Computed properties of Ca2PdCuAl4 (Amm2)

This crystal was built from Y2PdCuAl4 (Amm2) by replacing Y by Ca.

Method
We optimised the atoms and lattice with plane-wave r2SCAN, keeping the symmetry. For comparison we relaxed it with the hybrid HSE06 and PBEsol.

Computing times, on virtual CPUs of a shared AMD EPYC server
Method | k-points | One run
r2SCAN | 5×9×9 | 1.7 min on 1 CPU
PBEsol | 5×9×9 | 72 s on 1 CPU
r2SCAN+SOC | 5×9×9 | 1.8 min on 2 CPUs
HSE06 | 4×7×7 | 95 s on 4 CPUs
One run is the wall time to compute the 8-atom cell from scratch, at fixed geometry with those k-points, plus any analysis of its bands, orbitals and charges, which differs between methods.

The resistivity is only the part that phonons cause in a perfect, ordered crystal, by the Boltzmann equation with harmonic phonons and no thermal expansion. In tests, half of 74 compounds measured 1.1 to 2 times r2SCAN's value, or 1.2 to 2.1 times PBEsol's, in part from their defects. A quarter measured more, carbides often several times as much, and a few about a third less than was computed. The mean over directions is the inverse of the mean conductivity, and is near a polycrystal's value. HSE06 tends to make a metal's bands too wide and its moments too large, so a GGA is often nearer to measurement. The density of states is a broadened average over interpolated bands, and can be 20% or more from the value at the Fermi level itself.

Structure
data_Ca2PdCuAl4
_symmetry_space_group_name_H-M 'Amm2'
_symmetry_Int_Tables_number 38
_cell_length_a 7.185
_cell_length_b 4.152
_cell_length_c 10.498
_cell_angle_alpha 90
_cell_angle_beta 90
_cell_angle_gamma 90
loop_
_atom_site_label
_atom_site_fract_x
_atom_site_fract_y
_atom_site_fract_z
Al1 0.1964 0 0.7379
Al2 0.3117 0 0.4103
Cu1 0.5 0 0.8515
Ca1 0 0 0.018
Ca2 0.5 0 0.1285
Pd1 0 0 0.2938

Properties
Property | r2SCAN | HSE06 | PBEsol
Formation energy (eV/atom) | −0.538 | −0.543 | −0.511
Volume per atom (Å³) | 19.57 | 19.63 | 18.99
Resistivity from phonons at 300 K (mean over directions), in μΩ cm | 17.8 | n/a | 17.0
Bulk modulus (GPa) | n/a | n/a | 63
Density of states at E_F (states/eV per atom) | 0.37 | 0.32 | 0.40

It has no band gap in r2SCAN. It has none in HSE06 either.

Stability
At 0 K, r2SCAN finds no imaginary vibration in a supercell of 144 atoms.